Monoclinic Cu2MoO5 from first principles

The starting structure is a calculated one from the Open Quantum Materials Database.

Structure relaxed by r2SCAN in the program VASP. Also run on that structure: the hybrid HSE06 (VASP). Relaxed separately: PBEsol (VASP).

Computing times, on virtual CPUs of a shared AMD EPYC server
Method | k-points | One run
r2SCAN (VASP) | 7×7×5 | not given
r2SCAN (GPAW) | 7×7×5 | 4.9 h on 8 CPUs
PBEsol (VASP) | 7×7×5 | not given
HSE06 (VASP) | 4×4×3 | not given
PBEsol+DMFT (w2dynamics) | 6×6×6 | not given
One run is the wall time to compute the 16-atom cell from scratch, at fixed geometry with those k-points, plus any analysis of its bands, orbitals and charges, which differs between methods. DMFT's k-points and times are for primitive cells, which can have fewer atoms, and one run covers its bands and all the iterations of its loop.

The HSE06 k-mesh misses a band edge, which was reached by a step of 0.11 eV along the r2SCAN bands. The density of states is a broadened average over interpolated bands, and can be 20% or more from the value at the Fermi level itself. The spins were started parallel, and another order may lie lower.

The crystal is monoclinic, C2/m (No. 12), with a = 9.531 Å, b = 6.471 Å, c = 8.027 Å, β = 120.8°. Its sites are O 4i (0.154, 0, 0.036), 4i (0.254, 0, 0.442), 4i (0.680, 0, 0.164), 8j (0.466, 0.225, 0.251); Cu 4e (1/4, 1/4, 0), 4i (0.053, 0, 0.201); Mo 4i (0.594, 0, 0.310).

Property | Method and value
Band gap (eV) | r2SCAN gives 0.54, HSE06 gives 2.74, PBEsol gives 0.00
Formation energy (eV/atom) | r2SCAN gives −1.432
Spin moment per atom (μB) | r2SCAN gives 0.25, HSE06 gives 0.25, PBEsol gives 0.03
Volume per atom (Å³) | r2SCAN gives 13.29
Density of states within 0.4 eV of E_F (states/eV per atom) | PBEsol gives 0.34

In r2SCAN the valence edge is mainly O p and Cu d; the conduction edge is mainly Cu d. In GPAW, r2SCAN converged to another spin state. The machine-learned potential PET-OMat-S has no result, as its relaxation didn't settle in 90 steps. Dynamical mean-field theory (PBEsol+DMFT in w2dynamics; U = 9.4 eV and J = 0.98 eV on Cu d; a static U of 8 eV on O p) describes the paramagnet at 600 K. Such results depend on U and J, and a gap is typically 0.6 eV off. The paramagnet is an insulator, whose states are 54% Cu d just below the gap and 22% just above. It has a gap of about 2.4 eV and unscreened d moments of up to 0.9 μB.